Crystal record: KAlS2 (I-42d)

KAlS2 was modelled from AgGaSe2 (Cc) by replacing Ag by K, then replacing Ga by Al, then replacing Se by S.

We optimised the atoms and lattice with plane-wave r2SCAN in our DFT code, keeping the symmetry. We then ran the hybrid HSE06 (our DFT code) on the result. For comparison we relaxed it with PBEsol (our DFT code).

Computing times, on virtual CPUs of a shared AMD EPYC server
Method | k-points | One run
r2SCAN (our DFT code) | 6×6×6 | 41 s on 1 CPU
PBEsol (our DFT code) | 6×6×6 | 26 s on 1 CPU
MN15-L (VASP) | 6×6×6 | not given
r2SCAN+rVV10 (VASP) | 6×6×6 | not given
HSE06 (our DFT code) | 4×4×4 | 57 s on 1 CPU
DSH (our DFT code) | 4×4×4 | 1.7 min on 1 CPU
RPA@r2SCAN (VASP) | n/a | not given
One run is the wall time to compute the 8-atom cell from scratch, at fixed geometry with those k-points, plus any analysis of its bands, orbitals and charges, which differs between methods. One run of DSH (our DFT code) leaves out the run for its permittivity. The RPA's time for a cell covers about twenty starts of its program, on the primitive cell and several k-meshes, which count as one run.

The formation energy's elemental references include the S8 molecule.

The crystal is tetragonal (I-42d). Its primitive cell in fractional coordinates:
a, b, c = 6.849, 6.849, 6.457 Å; α, β, γ = 122.03°, 122.03°, 90°
Al 0.6318 0.3818 0.5002
Al 0.3818 0.6318 0.0002
S 0.6556 0.5068 0.2502
S 0.5068 0.6556 0.7502
S 0.0068 0.3579 0.7502
S 0.3579 0.0068 0.2502
K 0.8818 0.1318 0.0001
K 0.1318 0.8818 0.5002

K has 4 S at 3.14 Å; Al has 4 S at 2.26 Å.

Property | r2SCAN | HSE06 | PBEsol
Band gap (eV) | 4.41 | 4.82 | 3.61
Formation energy (eV/atom) | −1.497 | n/a | −1.280
Volume per atom (Å³) | 25.05 | n/a | 24.61
Mean static permittivity | 8.0 | n/a | 8.7
Bulk modulus (GPa) | n/a | n/a | 33
Harmonic-mean electron mass (m_e) | 0.330 | n/a | 0.312

In r2SCAN the gap is direct; the valence edge is mainly S p; the conduction edge is mainly K s and S s. The cohesive energies that follow leave out zero-point motion and spin-orbit coupling. Auxiliary-field quantum Monte Carlo (AFQMC, in our DFT code with VASP) gives a cohesive energy of 4.14 ± 0.07 eV/atom at the r2SCAN geometry, while PBEsol gives 4.14, r2SCAN gives 4.07, Hartree-Fock gives 2.83 and the RPA on Hartree-Fock's orbitals gives 3.87.

At 0 K, r2SCAN finds no imaginary vibration at the zone centre, though the machine-learned potential PET-OMAD-S+D3(BJ) finds it unstable, with imaginary vibration in a supercell of 64 atoms (down to 42i cm⁻¹). The RPA's numerical error is about 5 meV per atom in a crystal with a clear gap and 15 in one without, or at times three times that, so it doesn't resolve smaller differences. In RPA@r2SCAN (VASP), at the r2SCAN geometry, this crystal's formation energy from the elements is −1.606 eV/atom.